Crystal record: TaTiSi2 (R-3m)

This crystal was built from TaNbSi2 (R-3m; itself made from TaC by substitution) by replacing Nb by Ti.

Method
Structure relaxed by PBEsol in a DFT program. Relaxed separately: the machine-learned potential MACE-MPA-0.

Computing times, on virtual CPUs of a shared Intel Xeon (Granite Rapids) server
Method | k-points | One run
PBEsol | 11×11×11 | 32 s on 1 CPU
r2SCAN | 11×11×11 | 89 s on 1 CPU
MACE-MPA-0 | n/a | under 1 s on 1 CPU
One run is the wall time to compute the 4-atom cell from scratch, at fixed geometry with those k-points, plus any analysis of its bands, orbitals and charges, which differs between methods.

A machine-learned potential finds that this structure, once disturbed, distorts and gains at least 336 meV per atom. The density of states is a broadened average over interpolated bands, and can be 20% or more from the value at the Fermi level itself. The Fermi velocity is from interpolated bands, which at times puts it 10 to 20% too low.

Structure
data_TaTiSi2
_symmetry_space_group_name_H-M 'R-3m'
_symmetry_Int_Tables_number 166
_cell_length_a 3.562
_cell_length_b 3.562
_cell_length_c 17.745
_cell_angle_alpha 90
_cell_angle_beta 90
_cell_angle_gamma 120
loop_
_atom_site_label
_atom_site_fract_x
_atom_site_fract_y
_atom_site_fract_z
Si1 0 0 0.2521
Ti1 0 0 0
Ta1 0 0 0.5

Properties
Formation energy (eV/atom): PBEsol gives −0.314, MACE-MPA-0 gives −0.301
Volume per atom (Å³): PBEsol gives 16.25, MACE-MPA-0 gives 16.32
Bulk modulus (GPa): MACE-MPA-0 gives 125
Density of states at E_F (states/eV per atom): PBEsol gives 0.65
Mean Fermi velocity (10⁵ m/s): PBEsol gives 4.7

It has no band gap in PBEsol, and the states at the Fermi level are mainly Ta d and Ti d.

Stability
At 0 K, MACE-MPA-0 finds no imaginary vibration in a supercell of 32 atoms.